Relaxed structures: MgPb3Sn2Se6

One point defect at a time was put into MgPb3Sn2Se6: Se vacancy (site 5 of 6); Sn vacancy (site 1 of 2). The perfect cell has 36 atoms. Its lattice was held, and the atoms relaxed.

A neutral Se vacancy (site 5 of 6) in MgPb3Sn2Se6 (P3m1), 36-atom cell, relaxed in r2SCAN (VASP):
{"group": "P31m", "cell": {"a": 7.347, "c": 20.985}, "sites": [["Mg", "1a", 0, 0, 0.9967], ["Mg", "2b", "1/3", "2/3", 0.9998], ["Pb", "3c", 0, 0.3017, 0.3285], ["Pb", "3c", 0, 0.3296, 0.8398], ["Pb", "3c", 0, 0.6622, 0.1601], ["Se", "1a", 0, 0, 0.7557], ["Se", "2b", "1/3", "2/3", 0.2442], ["Se", "2b", "1/3", "2/3", 0.7513], ["Se", "3c", 0, 0.3416, 0.5856], ["Se", "3c", 0, 0.3453, 0.0702], ["Se", "3c", 0, 0.6695, 0.4184], ["Se", "3c", 0, 0.6711, 0.9327], ["Sn", "1a", 0, 0, 0.4962], ["Sn", "2b", "1/3", "2/3", 0.5027], ["Sn", "3c", 0, 0.6633, 0.668]]}

A neutral Se vacancy (site 5 of 6) in MgPb3Sn2Se6 (P3m1), 36-atom cell, relaxed in PBEsol (VASP):
{"group": "P31m", "cell": {"a": 7.279, "c": 20.711}, "sites": [["Mg", "1a", 0, 0, 0.9999], ["Mg", "2b", "1/3", "2/3", 0.9999], ["Pb", "3c", 0, 0.3145, 0.6711], ["Pb", "3c", 0, 0.3325, 0.1597], ["Pb", "3c", 0, 0.6743, 0.8387], ["Se", "1a", 0, 0, 0.2478], ["Se", "2b", "1/3", "2/3", 0.2487], ["Se", "2b", "1/3", "2/3", 0.7555], ["Se", "3c", 0, 0.3338, 0.4156], ["Se", "3c", 0, 0.3403, 0.9296], ["Se", "3c", 0, 0.6614, 0.5829], ["Se", "3c", 0, 0.6679, 0.0684], ["Sn", "1a", 0, 0, 0.5015], ["Sn", "2b", "1/3", "2/3", 0.4975], ["Sn", "3c", 0, 0.666, 0.3314]]}

A neutral Se vacancy (site 5 of 6) in MgPb3Sn2Se6 (P3m1), 36-atom cell, relaxed in LDA (CP2K):
{"group": "P31m", "cell": {"a": 7.205, "c": 20.432}, "sites": [["Mg", "1a", 0, 0, 0.9983], ["Mg", "2b", "1/3", "2/3", 0.9983], ["Pb", "3c", 0, 0.3141, 0.6719], ["Pb", "3c", 0, 0.3321, 0.1597], ["Pb", "3c", 0, 0.6752, 0.8366], ["Se", "1a", 0, 0, 0.2476], ["Se", "2b", "1/3", "2/3", 0.2487], ["Se", "2b", "1/3", "2/3", 0.7557], ["Se", "3c", 0, 0.3344, 0.4166], ["Se", "3c", 0, 0.3406, 0.9273], ["Se", "3c", 0, 0.6623, 0.5847], ["Se", "3c", 0, 0.6678, 0.0699], ["Sn", "1a", 0, 0, 0.5028], ["Sn", "2b", "1/3", "2/3", 0.4984], ["Sn", "3c", 0, 0.6657, 0.3313]]}

A neutral Sn vacancy (site 1 of 2) in MgPb3Sn2Se6 (P3m1), 36-atom cell, relaxed in r2SCAN (VASP):
{"group": "P31m", "cell": {"a": 7.347, "c": 20.985}, "sites": [["Mg", "3c", 0, 0.3297, 0.9973], ["Pb", "1a", 0, 0, 0.1588], ["Pb", "2b", "1/3", "2/3", 0.1567], ["Pb", "3c", 0, 0.6671, 0.8364], ["Pb", "3c", 0, 0.6704, 0.3345], ["Se", "1a", 0, 0, 0.4163], ["Se", "1a", 0, 0, 0.9319], ["Se", "2b", "1/3", "2/3", 0.4249], ["Se", "2b", "1/3", "2/3", 0.9261], ["Se", "3c", 0, 0.3306, 0.2447], ["Se", "3c", 0, 0.3507, 0.7486], ["Se", "3c", 0, 0.6529, 0.5855], ["Se", "3c", 0, 0.6613, 0.0655], ["Sn", "2b", "1/3", "2/3", 0.6718], ["Sn", "3c", 0, 0.3367, 0.5092]]}

A neutral Sn vacancy (site 1 of 2) in MgPb3Sn2Se6 (P3m1), 36-atom cell, relaxed in PBEsol (VASP):
{"group": "P31m", "cell": {"a": 7.279, "c": 20.711}, "sites": [["Mg", "3c", 0, 0.3306, 0.0037], ["Pb", "1a", 0, 0, 0.8423], ["Pb", "2b", "1/3", "2/3", 0.8431], ["Pb", "3c", 0, 0.6667, 0.1645], ["Pb", "3c", 0, 0.6693, 0.6658], ["Se", "1a", 0, 0, 0.0696], ["Se", "1a", 0, 0, 0.5808], ["Se", "2b", "1/3", "2/3", 0.073], ["Se", "2b", "1/3", "2/3", 0.5751], ["Se", "3c", 0, 0.3323, 0.7547], ["Se", "3c", 0, 0.3452, 0.2512], ["Se", "3c", 0, 0.655, 0.4138], ["Se", "3c", 0, 0.6635, 0.9339], ["Sn", "2b", "1/3", "2/3", 0.329], ["Sn", "3c", 0, 0.3341, 0.4912]]}

A neutral Sn vacancy (site 1 of 2) in MgPb3Sn2Se6 (P3m1), 36-atom cell, relaxed in LDA (CP2K):
{"group": "P31m", "cell": {"a": 7.205, "c": 20.432}, "sites": [["Mg", "3c", 0, 0.3288, 0.0034], ["Pb", "1a", 0, 0, 0.841], ["Pb", "2b", "1/3", "2/3", 0.8418], ["Pb", "3c", 0, 0.6644, 0.1649], ["Pb", "3c", 0, 0.6702, 0.6663], ["Se", "1a", 0, 0, 0.0711], ["Se", "1a", 0, 0, 0.5821], ["Se", "2b", "1/3", "2/3", 0.074], ["Se", "2b", "1/3", "2/3", 0.5765], ["Se", "3c", 0, 0.3322, 0.7543], ["Se", "3c", 0, 0.3439, 0.2504], ["Se", "3c", 0, 0.6554, 0.4144], ["Se", "3c", 0, 0.663, 0.9316], ["Sn", "2b", "1/3", "2/3", 0.3288], ["Sn", "3c", 0, 0.3356, 0.4922]]}
